Magnetic moments of Zr9Fe2Sb4 (P4/mbm)

The starting structure is that of Zr9Co2P4 (P4/mbm), with Co replaced by Fe, and P replaced by Sb.

Method
VASP relaxed the atoms and the lattice in PBE, with PBE PAW potentials (Fe_pv, Zr_sv, Sb), a 520 eV cutoff, Gaussian smearing of 0.1 eV and 2×2×7 k-points along the computed cell's own vectors. The spins are collinear and spin–orbit coupling is left out, so no moment has an orbital part. An atom's moment is the part within a sphere round it, so the atoms' moments needn't add up to the cell's. In a test, such moments on V to Ni lay typically 0.2 to 0.4 μB from measured ordered moments. In a test, a search of spin orders like the one below ended with antiparallel spins for three in four known antiferromagnets, and with parallel ones for seven in eight ferromagnets.

Computing times, on virtual CPUs of a shared Intel Xeon server
Method | k-points | Work | Runs | Total CPU time
PBE (VASP) | 2×2×7 | 1 cell of 30 atoms, relaxed | 9 | 25 h
A total includes any relaxation, mostly from another method's geometry, and further runs for band edges, spin states, other properties or references, whose cells and meshes can differ.

The PBE formation energy is against the pure elements, each relaxed by the same method, and has no fitted corrections. In a test on known compounds, such values lay typically 0.05 eV per atom from measured enthalpies, and over 0.18 in one case of ten. It doesn't show whether the crystal is stable against other compounds.

Structure
The crystal is tetragonal (P4/mbm). Its 30-atom cell in fractional coordinates:
a, b, c = 12.923, 12.923, 3.839 Å; α, β, γ = 90°, 90°, 90°
Fe 0.759 0.259 0
Fe 0.241 0.741 0
Fe 0.259 0.241 0
Fe 0.741 0.759 0
Zr 0.1887 0.1144 0.5
Zr 0.8113 0.8856 0.5
Zr 0.1144 0.8113 0.5
Zr 0.6887 0.3856 0.5
Zr 0.8856 0.1887 0.5
Zr 0.3113 0.6144 0.5
Zr 0.6144 0.6887 0.5
Zr 0.3856 0.3113 0.5
Zr 0.6111 0.1111 0.5
Zr 0.3889 0.8889 0.5
Zr 0.1111 0.3889 0.5
Zr 0.8889 0.6111 0.5
Zr 0 0 0
Zr 0.5 0.5 0
Zr 0.0967 0.5967 0
Zr 0.9033 0.4033 0
Zr 0.5967 0.9033 0
Zr 0.4033 0.0967 0
Sb 0.0549 0.2267 0
Sb 0.9451 0.7733 0
Sb 0.2267 0.9451 0
Sb 0.5549 0.2733 0
Sb 0.7733 0.0549 0
Sb 0.4451 0.7267 0
Sb 0.7267 0.5549 0
Sb 0.2733 0.4451 0

Spin moments in μB, in the same order of atoms:
PBE: 1.17 1.17 −1.17 −1.17 0.10 0.10 −0.10 −0.10 −0.10 −0.10 0.10 0.10 −0.01 −0.01 0.01 0.01 0.00 0.00 −0.06 −0.06 0.06 0.06 0.00 0.00 0.00 0.00 0.00 0.00 0.00 0.00

Results
Net spin moment of the 30-atom cell: PBE gives 0.00 μB
Formation energy: PBE gives −0.503 eV/atom
Volume: PBE gives 21.37 Å³ per atom

In PBE the state given has antiparallel spins that cancel, and no gap or one of under 0.1 eV. Its spins started with sizes of 3 μB on Fe. The crystal was first relaxed from a start with parallel spins, and two other patterns of signs were then tried at that geometry. The lower lay 3 meV per atom of Fe below the first state, so it was relaxed in its turn and is the one given. The first had no atom with a moment of 0.1 μB or more, with a net moment of 0.01 μB for this cell. So small a difference leaves the true order open. The relaxation kept the symmetry of the atoms and their starting spins. Any distortions of under 0.02 Å were then averaged out.